Relaxed structures: TiSiC2

In TiSiC2, one Si atom in 12 (site 4 of 4) was replaced by Fe or Bi. All runs used one cell of 48 atoms, in which the atoms and the lattice relaxed.

TiSiC2 (P3m1), relaxed in r2SCAN (VASP):
{"group": "P3m1", "cell": {"a": 3.188, "c": 21.287}, "sites": [["C", "1a", 0, 0, 0.0967], ["C", "1a", 0, 0, 0.5949], ["C", "1b", "1/3", "2/3", 0.2132], ["C", "1b", "1/3", "2/3", 0.4783], ["C", "1b", "1/3", "2/3", 0.846], ["C", "1c", "2/3", "1/3", 0.3458], ["C", "1c", "2/3", "1/3", 0.7118], ["C", "1c", "2/3", "1/3", 0.9622], ["Si", "1a", 0, 0, 0.505], ["Si", "1b", "1/3", "2/3", 0.1239], ["Si", "1c", "2/3", "1/3", 0.6233], ["Si", "1c", "2/3", "1/3", 0.8731], ["Ti", "1a", 0, 0, 0.9989], ["Ti", "1b", "1/3", "2/3", 0.3803], ["Ti", "1b", "1/3", "2/3", 0.7485], ["Ti", "1c", "2/3", "1/3", 0.25]]}

Fe substituting for Si (site 4 of 4) in TiSiC2 (P3m1), 1 in 12, spin-polarized, relaxed in r2SCAN (VASP):
{"group": "P31m", "cell": {"a": 5.534, "c": 21.28}, "sites": [["C", "1a", 0, 0, 0.2136], ["C", "1a", 0, 0, 0.478], ["C", "1a", 0, 0, 0.8457], ["C", "2b", "1/3", "2/3", 0.2146], ["C", "2b", "1/3", "2/3", 0.4782], ["C", "2b", "1/3", "2/3", 0.8455], ["C", "3c", 0, 0.3333, 0.5947], ["C", "3c", 0, 0.3475, 0.0965], ["C", "3c", 0, 0.6654, 0.9617], ["C", "3c", 0, 0.6661, 0.346], ["C", "3c", 0, 0.6667, 0.7116], ["Fe", "1a", 0, 0, 0.1234], ["Si", "2b", "1/3", "2/3", 0.1262], ["Si", "3c", 0, 0.3332, 0.5048], ["Si", "3c", 0, 0.6665, 0.8726], ["Si", "3c", 0, 0.6667, 0.6231], ["Ti", "1a", 0, 0, 0.3799], ["Ti", "1a", 0, 0, 0.7482], ["Ti", "2b", "1/3", "2/3", 0.3803], ["Ti", "2b", "1/3", "2/3", 0.7481], ["Ti", "3c", 0, 0.3317, 0.9988], ["Ti", "3c", 0, 0.6677, 0.2505]]}

Fe substituting for Si (site 4 of 4) in TiSiC2 (P3m1), 1 in 12, spin-polarized, relaxed in PBE (VASP) (doubtful):
{"group": "P31m", "cell": {"a": 5.538, "c": 21.377}, "sites": [["C", "1a", 0, 0, 0.2105], ["C", "1a", 0, 0, 0.4779], ["C", "1a", 0, 0, 0.8457], ["C", "2b", "1/3", "2/3", 0.2149], ["C", "2b", "1/3", "2/3", 0.4777], ["C", "2b", "1/3", "2/3", 0.8454], ["C", "3c", 0, 0.3334, 0.5945], ["C", "3c", 0, 0.3368, 0.0976], ["C", "3c", 0, 0.6648, 0.9619], ["C", "3c", 0, 0.6669, 0.7116], ["C", "3c", 0, 0.6669, 0.3456], ["Fe", "1a", 0, 0, 0.1241], ["Si", "2b", "1/3", "2/3", 0.1264], ["Si", "3c", 0, 0.3333, 0.5045], ["Si", "3c", 0, 0.6663, 0.8727], ["Si", "3c", 0, 0.6667, 0.623], ["Ti", "1a", 0, 0, 0.3802], ["Ti", "1a", 0, 0, 0.7485], ["Ti", "2b", "1/3", "2/3", 0.38], ["Ti", "2b", "1/3", "2/3", 0.7483], ["Ti", "3c", 0, 0.3304, 0.9993], ["Ti", "3c", 0, 0.6688, 0.2505]]}

Bi substituting for Si (site 4 of 4) in TiSiC2 (P3m1), 1 in 12, relaxed in r2SCAN (VASP):
{"group": "P31m", "cell": {"a": 5.573, "c": 21.448}, "sites": [["Bi", "1a", 0, 0, 0.1267], ["C", "1a", 0, 0, 0.2355], ["C", "1a", 0, 0, 0.4777], ["C", "1a", 0, 0, 0.8435], ["C", "2b", "1/3", "2/3", 0.2134], ["C", "2b", "1/3", "2/3", 0.4807], ["C", "2b", "1/3", "2/3", 0.8433], ["C", "3c", 0, 0.3326, 0.595], ["C", "3c", 0, 0.3809, 0.092], ["C", "3c", 0, 0.6588, 0.3494], ["C", "3c", 0, 0.6657, 0.9585], ["C", "3c", 0, 0.6666, 0.711], ["Si", "2b", "1/3", "2/3", 0.1251], ["Si", "3c", 0, 0.3323, 0.5057], ["Si", "3c", 0, 0.6663, 0.8698], ["Si", "3c", 0, 0.6666, 0.6231], ["Ti", "1a", 0, 0, 0.3786], ["Ti", "1a", 0, 0, 0.7465], ["Ti", "2b", "1/3", "2/3", 0.3842], ["Ti", "2b", "1/3", "2/3", 0.7464], ["Ti", "3c", 0, 0.3351, 0.9941], ["Ti", "3c", 0, 0.6534, 0.2552]]}

Bi substituting for Si (site 4 of 4) in TiSiC2 (P3m1), 1 in 12, relaxed in PBE (VASP):
{"group": "P31m", "cell": {"a": 5.59, "c": 21.535}, "sites": [["Bi", "1a", 0, 0, 0.1274], ["C", "1a", 0, 0, 0.2374], ["C", "1a", 0, 0, 0.4773], ["C", "1a", 0, 0, 0.8433], ["C", "2b", "1/3", "2/3", 0.2135], ["C", "2b", "1/3", "2/3", 0.4805], ["C", "2b", "1/3", "2/3", 0.8431], ["C", "3c", 0, 0.3325, 0.5949], ["C", "3c", 0, 0.3818, 0.0917], ["C", "3c", 0, 0.6584, 0.3495], ["C", "3c", 0, 0.6655, 0.9586], ["C", "3c", 0, 0.6666, 0.711], ["Si", "2b", "1/3", "2/3", 0.125], ["Si", "3c", 0, 0.3321, 0.5055], ["Si", "3c", 0, 0.6663, 0.8696], ["Si", "3c", 0, 0.6666, 0.6229], ["Ti", "1a", 0, 0, 0.3782], ["Ti", "1a", 0, 0, 0.7465], ["Ti", "2b", "1/3", "2/3", 0.3842], ["Ti", "2b", "1/3", "2/3", 0.7465], ["Ti", "3c", 0, 0.3349, 0.9943], ["Ti", "3c", 0, 0.6522, 0.2555]]}
